Orthorhombic Hf2SiGe from first principles

This crystal was built from HfSi (Pnma) by replacing 50% of the Si by Ge in an ordered pattern.

Our DFT code relaxed the cell in r2SCAN, with our DFT code's soft PAW datasets, plane waves to 500 eV, Gaussian smearing of 0.1 eV. A copy was also relaxed with the hybrid HSE06 (our DFT code) and PBEsol (our DFT code).

Computing times, on virtual CPUs of a shared AMD EPYC server
Method | k-points | One run
r2SCAN (our DFT code) | 5×9×7 | 91 s on 1 CPU
r2SCAN (VASP) | 5×9×7 | not given
PBEsol (our DFT code) | 5×9×7 | 84 s on 1 CPU
OFR2 (VASP) | 5×9×7 | not given
SCAN (VASP) | 5×9×7 | not given
HSE06 (our DFT code) | 4×7×6 | 1.7 min on 4 CPUs
HISS (our DFT code) | 4×7×6 | 1.9 min on 4 CPUs
One run is the wall time to compute the 8-atom cell from scratch, at fixed geometry with those k-points, plus any analysis of its bands, orbitals and charges, which differs between methods.

HSE06 tends to make a metal's bands too wide and its moments too large, so a GGA is often nearer to measurement. The density of states is a broadened average over interpolated bands, and can be 20% or more from the value at the Fermi level itself.

The crystal is orthorhombic (Pmn21). Its primitive cell in POSCAR format:
Hf2SiGe
1.0
6.9298 0 0
0 3.8295 0
0 0 5.279
Ge Si Hf
2 2 4
Direct
0.0457 0.25 0.6457
0.4543 0.75 0.1457
0.9539 0.75 0.3517
0.5461 0.25 0.8517
0.1723 0.25 0.1299
0.8206 0.75 0.8728
0.3277 0.75 0.6299
0.6794 0.25 0.3728

Formation energy (eV/atom): r2SCAN gives −0.761, HSE06 gives −0.791, PBEsol gives −0.804
Volume per atom (Å³): r2SCAN gives 17.51, HSE06 gives 17.57, PBEsol gives 17.22
Bulk modulus (GPa): HSE06 gives 149, PBEsol gives 151
Density of states within 0.4 eV of E_F (states/eV per atom): r2SCAN gives 0.24, HSE06 gives 0.19, PBEsol gives 0.26
Shear modulus (GPa): HSE06 gives 88, PBEsol gives 89
Debye temperature from elasticity (K): HSE06 gives 363, PBEsol gives 364

It has no band gap in r2SCAN, and the states at the Fermi level are mainly Hf d. It has none in HSE06 or HISS either.

At 0 K, r2SCAN finds no imaginary vibration at the zone centre. Its r2SCAN energy of mixing from HfSi and HfGe in the Pnma structure is +12 meV/atom.